Relaxed structures: MgPt3O8

In MgPt3O8, every O atom was replaced by S or Se. Each began in the structure of MgPt3O8, and the atoms and the lattice relaxed within its symmetry.

MgPt3O8 (R-3m), relaxed in BEEF-vdW (VASP):
{"group": "R-3m", "cell": {"a": 6.275, "c": 13.786}, "sites": [["Mg", "3a", 0, 0, 0], ["O", "6c", 0, 0, 0.2607], ["O", "18h", 0.017, 0.5085, 0.2642], ["Pt", "9e", 0, 0.5, 0]]}

MgPt3O8 (R-3m), relaxed in HSE06+D3(BJ) (our DFT code):
{"group": "R-3m", "cell": {"a": 6.116, "c": 12.662}, "sites": [["Mg", "3a", 0, 0, 0], ["O", "6c", 0, 0, 0.2568], ["O", "18h", 0.0192, 0.5096, 0.26], ["Pt", "9e", 0, 0.5, 0]]}

MgPt3S8 (R-3m), unstable to distortion according to a learned potential, relaxed in rVV10 (our DFT code):
{"group": "R-3m", "cell": {"a": 7.237, "c": 15.749}, "sites": [["Mg", "3a", 0, 0, 0], ["Pt", "9e", 0, 0.5, 0], ["S", "6c", 0, 0, 0.2548], ["S", "18h", 0.017, 0.5085, 0.2498]]}

MgPt3S8 (R-3m), unstable to distortion according to a learned potential, relaxed in HSE06+D3(BJ) (our DFT code):
{"group": "R-3m", "cell": {"a": 7.035, "c": 15.046}, "sites": [["Mg", "3a", 0, 0, 0], ["Pt", "9e", 0, 0.5, 0], ["S", "6c", 0, 0, 0.2537], ["S", "18h", 0.0188, 0.5094, 0.2477]]}

MgPt3Se8 (R-3m), unstable to distortion according to a learned potential, relaxed in rVV10 (our DFT code):
{"group": "R-3m", "cell": {"a": 7.61, "c": 16.539}, "sites": [["Mg", "3a", 0, 0, 0], ["Pt", "9e", 0, 0.5, 0], ["Se", "6c", 0, 0, 0.2538], ["Se", "18h", 0.0162, 0.5081, 0.2484]]}

MgPt3Se8 (R-3m), unstable to distortion according to a learned potential, relaxed in BEEF-vdW (VASP):
{"group": "R-3m", "cell": {"a": 7.611, "c": 16.841}, "sites": [["Mg", "3a", 0, 0, 0], ["Pt", "9e", 0, 0.5, 0], ["Se", "6c", 0, 0, 0.257], ["Se", "18h", 0.0174, 0.5087, 0.251]]}

MgPt3Se8 (R-3m), unstable to distortion according to a learned potential, relaxed in r2SCAN+D3(BJ)-ATM (our DFT code):
{"group": "R-3m", "cell": {"a": 7.472, "c": 16.385}, "sites": [["Mg", "3a", 0, 0, 0], ["Pt", "9e", 0, 0.5, 0], ["Se", "6c", 0, 0, 0.2554], ["Se", "18h", 0.0175, 0.5087, 0.2495]]}

MgPt3Se8 (R-3m), unstable to distortion according to a learned potential, relaxed in HSE06+D3(BJ) (our DFT code):
{"group": "R-3m", "cell": {"a": 7.364, "c": 15.773}, "sites": [["Mg", "3a", 0, 0, 0], ["Pt", "9e", 0, 0.5, 0], ["Se", "6c", 0, 0, 0.2525], ["Se", "18h", 0.0175, 0.5088, 0.2464]]}
